Relaxed structures: Nb2SnS

Films of Nb2SnS with (010) faces were cut to different thicknesses. Each has the bulk's composition, and bare surfaces. Indices refer to the conventional cell of the ordered crystal (Imm2). The in-plane lattice was held at the bulk's, and all atoms relaxed.

The (010) surface of Nb2SnS (Imm2), 3.5 Å film, relaxed in PBEsol (VASP):
8
Lattice="3.3555 0 0 0 12.0852 0 0 0 14.772" pbc="T T F"
Sn 0 7.948 4.802
Nb 1.678 8.993 7.009
Nb 0 6.521 7.158
S 1.678 4.754 7.396
S 0 10.796 7.376
Nb 1.678 0.478 7.614
Nb 0 2.951 7.763
Sn 1.678 1.905 9.97

The (010) surface of Nb2SnS (Imm2), 5.3 Å film, relaxed in PBEsol (VASP):
12
Lattice="3.3555 0 0 0 12.0852 0 0 0 16.5439" pbc="T T F"
Sn 0 8.811 5.78
S 1.678 5.351 6.612
Nb 1.678 11.119 6.642
Nb 0 3.536 7.089
Sn 1.678 1.439 8.272
Nb 0 6.234 8.272
Nb 1.678 8.797 8.272
S 0 10.544 8.272
Nb 0 3.536 9.455
S 1.678 5.351 9.932
Nb 1.678 11.119 9.902
Sn 0 8.811 10.764

The (010) surface of Nb2SnS (Imm2), 7.1 Å film, relaxed in PBEsol (VASP):
16
Lattice="3.3555 0 0 0 12.0852 0 0 0 18.3159" pbc="T T F"
Sn 0 7.79 6.163
S 1.678 4.607 6.433
Nb 1.678 0.494 7.043
Nb 0 2.894 7.164
Nb 1.678 9.755 7.723
Nb 0 5.418 8.126
S 0 11.381 8.33
Sn 0 8.051 9.085
Sn 1.678 2.008 9.231
S 1.678 5.338 9.986
Nb 1.678 11.461 10.19
Nb 0 3.712 10.593
Nb 1.678 8.936 11.152
Nb 0 6.536 11.273
S 0 10.649 11.883
Sn 1.678 1.748 12.153
